Crystal record: Ag2PbAsI (P3m1)

The starting structure is that of BaAg2S2 (P-3m1), with Ba replaced by Pb and S replaced by equal parts of As and I in one ordered arrangement.

The geometry is from PBEsol (VASP, 450 eV cutoff) under symmetry constraints. Single-point runs followed with the hybrid HSE06 (PySCF). Values from the machine-learned potential MACE-MPA-0 and SCAN (VASP) follow a separate relaxation.

Computing times, on virtual CPUs of a shared server
Method | k-points | One run
PBEsol (VASP) | 6×6×3 | not given
SCAN (VASP) | 6×6×3 | not given
HSE06 (PySCF) | 4×4×2 | 24 min on 1 CPU
MACE-MPA-0 | n/a | under 1 s on 1 CPU
One run is the wall time to compute the 5-atom cell from scratch, at fixed geometry with those k-points, plus any analysis of its bands, orbitals and charges, which differs between methods.

The HSE06 k-mesh misses a band edge, which was reached by a step of 0.14 eV along the PBEsol bands. Spin-orbit coupling is left out of the properties listed below, though the crystal holds I and Pb. The formation energy's elemental references include the I2 molecule. In PBEsol, the valence edge lies off the points of symmetry and was only roughly located, which at times puts the hole mass 10% or more off.

The crystal is trigonal (P3m1). Its primitive cell in POSCAR format:
Ag2PbAsI
1.0
-2.209 -3.8261 0
4.418 0 0
0 0 7.9067
As Ag I Pb
1 2 1 1
Direct
0.6667 0.3333 0.2502
0 0 0.3507
0.6667 0.3333 0.5702
0 0 0.7556
0.3333 0.6667 0.0733

At 0 K, PBEsol finds no imaginary vibration at the zone centre, though SCAN finds it unstable, with imaginary vibration at the zone centre (down to 47i cm⁻¹).

Property | Method and value
Band gap (eV) | PBEsol gives 0.34, HSE06 gives 0.82, SCAN gives 0.62
Formation energy (eV/atom) | PBEsol gives −0.113, MACE-MPA-0 gives −0.162, SCAN gives −0.153
Volume per atom (Å³) | PBEsol gives 26.73, MACE-MPA-0 gives 29.45, SCAN gives 27.64
Bulk modulus (GPa) | PBEsol gives 40, MACE-MPA-0 gives 29
Harmonic-mean electron mass (m_e) | PBEsol gives 0.114
Harmonic-mean hole mass (m_e) | PBEsol gives 0.24
Shear modulus (GPa) | PBEsol gives 14, MACE-MPA-0 gives 9

In PBEsol the gap is indirect; the valence edge is mainly As p and Ag d.